Relaxed structures: Ga2AsSb

Biaxial strain was applied to Ga2AsSb in the (0001) plane. Positive strain is tensile. Indices refer to the conventional cell of the ordered crystal (R3m). On the cubic axes of the simpler crystal in which As and Sb aren't told apart, (0001) is of the type {111}. The atoms and the rest of the lattice relaxed, so that the only stress is the imposed one.

Ga2AsSb (R3m), +1.5% biaxial strain in the (0001) plane, relaxed in r2SCAN (our DFT code):
{"group": "R3m", "cell": {"a": 4.24, "c": 20.351}, "sites": [["As", "3a", 0, 0, 0.6251], ["Ga", "3a", 0, 0, 0.5044], ["Ga", "3a", 0, 0, 0.995], ["Sb", "3a", 0, 0, 0.1255]]}

Ga2AsSb (R3m), +1.5% biaxial strain in the (0001) plane, relaxed in PBEsol (our DFT code):
{"group": "R3m", "cell": {"a": 4.229, "c": 20.285}, "sites": [["As", "3a", 0, 0, 0.6254], ["Ga", "3a", 0, 0, 0.5044], ["Ga", "3a", 0, 0, 0.9948], ["Sb", "3a", 0, 0, 0.1254]]}

Ga2AsSb (R3m), +1.5% biaxial strain in the (0001) plane, relaxed in LDA (CP2K):
{"group": "R3m", "cell": {"a": 4.198, "c": 20.121}, "sites": [["As", "3a", 0, 0, 0.6254], ["Ga", "3a", 0, 0, 0.5042], ["Ga", "3a", 0, 0, 0.995], ["Sb", "3a", 0, 0, 0.1254]]}

Ga2AsSb (R3m), +3% biaxial strain in the (0001) plane, relaxed in r2SCAN (our DFT code):
{"group": "R3m", "cell": {"a": 4.303, "c": 20.224}, "sites": [["As", "3a", 0, 0, 0.6254], ["Ga", "3a", 0, 0, 0.5038], ["Ga", "3a", 0, 0, 0.9947], ["Sb", "3a", 0, 0, 0.1261]]}

Ga2AsSb (R3m), +3% biaxial strain in the (0001) plane, relaxed in PBEsol (our DFT code):
{"group": "R3m", "cell": {"a": 4.291, "c": 20.141}, "sites": [["As", "3a", 0, 0, 0.3742], ["Ga", "3a", 0, 0, 0.0056], ["Ga", "3a", 0, 0, 0.4962], ["Sb", "3a", 0, 0, 0.874]]}

Ga2AsSb (R3m), +3% biaxial strain in the (0001) plane, relaxed in LDA (CP2K):
{"group": "R3m", "cell": {"a": 4.26, "c": 19.98}, "sites": [["As", "3a", 0, 0, 0.3742], ["Ga", "3a", 0, 0, 0.0054], ["Ga", "3a", 0, 0, 0.4964], ["Sb", "3a", 0, 0, 0.874]]}

Ga2AsSb (R3m), +3% biaxial strain in the (0001) plane, other dimensions held, relaxed in r2SCAN (our DFT code):
{"group": "R3m", "cell": {"a": 4.303, "c": 20.481}, "sites": [["As", "3a", 0, 0, 0.625], ["Ga", "3a", 0, 0, 0.5041], ["Ga", "3a", 0, 0, 0.995], ["Sb", "3a", 0, 0, 0.1258]]}

Ga2AsSb (R3m), +3% biaxial strain in the (0001) plane, other dimensions held, relaxed in PBEsol (our DFT code):
{"group": "R3m", "cell": {"a": 4.291, "c": 20.431}, "sites": [["As", "3a", 0, 0, 0.3747], ["Ga", "3a", 0, 0, 0.0052], ["Ga", "3a", 0, 0, 0.4958], ["Sb", "3a", 0, 0, 0.8743]]}

Ga2AsSb (R3m), +3% biaxial strain in the (0001) plane, other dimensions held, relaxed in LDA (CP2K):
{"group": "R3m", "cell": {"a": 4.26, "c": 20.266}, "sites": [["As", "3a", 0, 0, 0.3747], ["Ga", "3a", 0, 0, 0.005], ["Ga", "3a", 0, 0, 0.496], ["Sb", "3a", 0, 0, 0.8743]]}
